Relaxed structures: CdSbS2Br

In CdSbS2Br, one Cd atom in 6 (next to 4 Br and 2 S) was replaced by Na, Al or Bi. All runs used one cell of 30 atoms, in which the atoms and the lattice relaxed.

CdSbS2Br (C2/m), relaxed in r2SCAN:
{"group": "C2/m", "cell": {"a": 13.064, "b": 3.941, "c": 9.824, "beta": 91.59}, "sites": [["Br", "4i", 0.1338, 0.5, 0.9257], ["Cd", "2a", 0, 0, 0], ["Cd", "2c", 0, 0, 0.5], ["S", "4i", 0.084, 0, 0.261], ["S", "4i", 0.1452, 0.5, 0.5495], ["Sb", "4i", 0.2116, 0.5, 0.3154]]}

CdSbS2Br (C2/m), relaxed in r2SCAN+D3(BJ):
{"group": "C2/m", "cell": {"a": 12.906, "b": 3.927, "c": 9.679, "beta": 91.48}, "sites": [["Br", "4i", 0.136, 0.5, 0.9246], ["Cd", "2a", 0, 0, 0], ["Cd", "2c", 0, 0, 0.5], ["S", "4i", 0.0843, 0, 0.2592], ["S", "4i", 0.1457, 0.5, 0.5505], ["Sb", "4i", 0.2142, 0.5, 0.3126]]}

Na substituting for Cd (next to 4 Br and 2 S) in CdSbS2Br (C2/m), 1 in 6, relaxed in r2SCAN:
{"group": "C2/m", "cell": {"a": 13.024, "b": 11.683, "c": 9.943, "beta": 90.43}, "sites": [["Br", "4i", 0.1313, 0.5, 0.0796], ["Br", "8j", 0.1371, 0.1729, 0.0875], ["Cd", "2c", 0, 0, 0.5], ["Cd", "4g", 0, 0.3283, 0], ["Cd", "4h", 0, 0.3326, 0.5], ["Na", "2a", 0, 0, 0], ["S", "4i", 0.0905, 0, 0.7364], ["S", "4i", 0.143, 0.5, 0.4527], ["S", "8j", 0.0896, 0.3328, 0.7393], ["S", "8j", 0.1436, 0.1674, 0.4503], ["Sb", "4i", 0.2162, 0.5, 0.6856], ["Sb", "8j", 0.2158, 0.1661, 0.6837]]}

Na substituting for Cd (next to 4 Br and 2 S) in CdSbS2Br (C2/m), 1 in 6, relaxed in PBEsol:
{"group": "C2/m", "cell": {"a": 12.811, "b": 11.613, "c": 9.634, "beta": 90.64}, "sites": [["Br", "4i", 0.1346, 0.5, 0.0802], ["Br", "8j", 0.1422, 0.1722, 0.0858], ["Cd", "2c", 0, 0, 0.5], ["Cd", "4g", 0, 0.3278, 0], ["Cd", "4h", 0, 0.3328, 0.5], ["Na", "2a", 0, 0, 0], ["S", "4i", 0.0905, 0, 0.7365], ["S", "4i", 0.1444, 0.5, 0.4491], ["S", "8j", 0.0893, 0.3321, 0.7416], ["S", "8j", 0.1459, 0.1676, 0.4451], ["Sb", "4i", 0.222, 0.5, 0.6911], ["Sb", "8j", 0.2216, 0.1661, 0.6876]]}

Al substituting for Cd (next to 4 Br and 2 S) in CdSbS2Br (C2/m), 1 in 6, relaxed in r2SCAN:
{"group": "C2/m", "cell": {"a": 13.027, "b": 12.047, "c": 9.7, "beta": 94.19}, "sites": [["Al", "2a", 0, 0, 0], ["Br", "4i", 0.1351, 0.5, 0.9278], ["Br", "8j", 0.1228, 0.1485, 0.9342], ["Cd", "2c", 0, 0, 0.5], ["Cd", "4g", 0, 0.3371, 0], ["Cd", "4h", 0, 0.3342, 0.5], ["S", "4i", 0.0759, 0, 0.2441], ["S", "4i", 0.1435, 0.5, 0.5498], ["S", "8j", 0.0799, 0.3331, 0.2571], ["S", "8j", 0.1427, 0.1639, 0.5439], ["Sb", "4i", 0.205, 0.5, 0.316], ["Sb", "8j", 0.2012, 0.1663, 0.3082]]}

Al substituting for Cd (next to 4 Br and 2 S) in CdSbS2Br (C2/m), 1 in 6, relaxed in PBEsol:
{"group": "C2/m", "cell": {"a": 12.734, "b": 11.983, "c": 9.398, "beta": 93.86}, "sites": [["Al", "2a", 0, 0, 0], ["Br", "4i", 0.139, 0.5, 0.9253], ["Br", "8j", 0.126, 0.1493, 0.9311], ["Cd", "2c", 0, 0, 0.5], ["Cd", "4g", 0, 0.3371, 0], ["Cd", "4h", 0, 0.3343, 0.5], ["S", "4i", 0.0787, 0, 0.2449], ["S", "4i", 0.1465, 0.5, 0.5542], ["S", "8j", 0.0826, 0.333, 0.2566], ["S", "8j", 0.1448, 0.1647, 0.55], ["Sb", "4i", 0.2136, 0.5, 0.3106], ["Sb", "8j", 0.2109, 0.1658, 0.3064]]}

Bi substituting for Cd (next to 4 Br and 2 S) in CdSbS2Br (C2/m), 1 in 6, relaxed in r2SCAN:
{"group": "C2/m", "cell": {"a": 13.005, "b": 12.166, "c": 9.936, "beta": 92.71}, "sites": [["Bi", "2a", 0, 0, 0], ["Br", "4i", 0.1354, 0.5, 0.9274], ["Br", "8j", 0.1356, 0.1731, 0.9264], ["Cd", "2c", 0, 0, 0.5], ["Cd", "4g", 0, 0.3407, 0], ["Cd", "4h", 0, 0.3353, 0.5], ["S", "4i", 0.0858, 0, 0.2657], ["S", "4i", 0.1433, 0.5, 0.5459], ["S", "8j", 0.0826, 0.3346, 0.2589], ["S", "8j", 0.1418, 0.1692, 0.5474], ["Sb", "4i", 0.2027, 0.5, 0.3144], ["Sb", "8j", 0.2075, 0.1713, 0.3198]]}

Bi substituting for Cd (next to 4 Br and 2 S) in CdSbS2Br (C2/m), 1 in 6, relaxed in PBEsol:
{"group": "C2/m", "cell": {"a": 12.737, "b": 12.071, "c": 9.623, "beta": 92.12}, "sites": [["Bi", "2a", 0, 0, 0], ["Br", "4i", 0.1396, 0.5, 0.9253], ["Br", "8j", 0.1395, 0.1738, 0.924], ["Cd", "2c", 0, 0, 0.5], ["Cd", "4g", 0, 0.3409, 0], ["Cd", "4h", 0, 0.3343, 0.5], ["S", "4i", 0.0883, 0, 0.2674], ["S", "4i", 0.1458, 0.5, 0.5515], ["S", "8j", 0.0848, 0.3342, 0.2583], ["S", "8j", 0.1451, 0.169, 0.5535], ["Sb", "4i", 0.2117, 0.5, 0.3109], ["Sb", "8j", 0.2178, 0.1705, 0.3166]]}

Bi substituting for Cd (next to 4 Br and 2 S) in CdSbS2Br (C2/m), 1 in 6, relaxed in r2SCAN+D3(BJ):
{"group": "C2/m", "cell": {"a": 12.816, "b": 12.128, "c": 9.789, "beta": 92.32}, "sites": [["Bi", "2a", 0, 0, 0], ["Br", "4i", 0.1377, 0.5, 0.9247], ["Br", "8j", 0.1377, 0.1729, 0.9241], ["Cd", "2c", 0, 0, 0.5], ["Cd", "4g", 0, 0.3408, 0], ["Cd", "4h", 0, 0.3349, 0.5], ["S", "4i", 0.0874, 0, 0.2654], ["S", "4i", 0.1441, 0.5, 0.5473], ["S", "8j", 0.0838, 0.3343, 0.2575], ["S", "8j", 0.1427, 0.1692, 0.5493], ["Sb", "4i", 0.2061, 0.5, 0.3117], ["Sb", "8j", 0.2118, 0.1709, 0.3182]]}
